Relaxed structures: Cs4SSe

One point defect at a time was put into Cs4SSe: S vacancy; Se-on-S antisite; Cs vacancy (10-fold site). The perfect cell has 24 atoms. Its lattice was held, and the atoms relaxed.

A neutral S vacancy in Cs4SSe (R-3m), 24-atom cell, relaxed in r2SCAN:
{"group": "R-3m", "cell": {"a": 11.738, "c": 28.785}, "sites": [["Cs", "6c", 0, 0, 0.1254], ["Cs", "6c", 0, 0, 0.373], ["Cs", "18h", 0.0022, 0.5011, 0.623], ["Cs", "18h", 0.0175, 0.5088, 0.8746], ["S", "9d", 0, 0.5, 0.5], ["Se", "3a", 0, 0, 0], ["Se", "9e", 0, 0.5, 0]]}

A neutral S vacancy in Cs4SSe (R-3m), 24-atom cell, relaxed in PBEsol:
{"group": "R-3m", "cell": {"a": 11.521, "c": 28.244}, "sites": [["Cs", "6c", 0, 0, 0.1255], ["Cs", "6c", 0, 0, 0.3733], ["Cs", "18h", 0.0021, 0.501, 0.623], ["Cs", "18h", 0.0172, 0.5086, 0.8745], ["S", "9d", 0, 0.5, 0.5], ["Se", "3a", 0, 0, 0], ["Se", "9e", 0, 0.5, 0]]}

A neutral Se-on-S antisite in Cs4SSe (R-3m), 24-atom cell, relaxed in r2SCAN:
{"group": "R-3m", "cell": {"a": 11.738, "c": 28.785}, "sites": [["Cs", "6c", 0, 0, 0.1268], ["Cs", "6c", 0, 0, 0.3752], ["Cs", "18h", 0.0007, 0.5003, 0.6226], ["Cs", "18h", 0.0054, 0.5027, 0.8734], ["S", "9d", 0, 0.5, 0.5], ["Se", "3a", 0, 0, 0], ["Se", "3b", 0, 0, 0.5], ["Se", "9e", 0, 0.5, 0]]}

A neutral Se-on-S antisite in Cs4SSe (R-3m), 24-atom cell, relaxed in PBEsol:
{"group": "R-3m", "cell": {"a": 11.521, "c": 28.244}, "sites": [["Cs", "6c", 0, 0, 0.1269], ["Cs", "6c", 0, 0, 0.3752], ["Cs", "18h", 0.0007, 0.5003, 0.6226], ["Cs", "18h", 0.0054, 0.5027, 0.8734], ["S", "9d", 0, 0.5, 0.5], ["Se", "3a", 0, 0, 0], ["Se", "3b", 0, 0, 0.5], ["Se", "9e", 0, 0.5, 0]]}

A neutral Cs vacancy (10-fold site) in Cs4SSe (R-3m), 24-atom cell, spin-polarized, relaxed in r2SCAN:
{"group": "R3m", "cell": {"a": 11.738, "c": 28.785}, "sites": [["Cs", "3a", 0, 0, 0.1226], ["Cs", "3a", 0, 0, 0.6267], ["Cs", "3a", 0, 0, 0.8792], ["Cs", "9b", 0.0008, 0.5004, 0.3719], ["Cs", "9b", 0.015, 0.5075, 0.118], ["Cs", "9b", 0.1673, 0.3346, 0.2107], ["Cs", "9b", 0.1781, 0.3561, 0.9659], ["S", "3a", 0, 0, 0.0013], ["S", "9b", 0.174, 0.3481, 0.3315], ["Se", "3a", 0, 0, 0.5036], ["Se", "9b", 0.1669, 0.3338, 0.8332]]}

A neutral Cs vacancy (10-fold site) in Cs4SSe (R-3m), 24-atom cell, spin-polarized, relaxed in PBEsol:
{"group": "R3m", "cell": {"a": 11.521, "c": 28.244}, "sites": [["Cs", "3a", 0, 0, 0.1208], ["Cs", "3a", 0, 0, 0.3732], ["Cs", "3a", 0, 0, 0.8775], ["Cs", "9b", 0.0016, 0.5008, 0.1226], ["Cs", "9b", 0.0233, 0.5117, 0.3673], ["Cs", "9b", 0.1671, 0.3342, 0.9615], ["Cs", "9b", 0.1743, 0.3486, 0.2154], ["S", "3a", 0, 0, 0.9987], ["S", "9b", 0.0142, 0.5071, 0.0018], ["Se", "3a", 0, 0, 0.4966], ["Se", "9b", 0.0004, 0.5002, 0.5001]]}
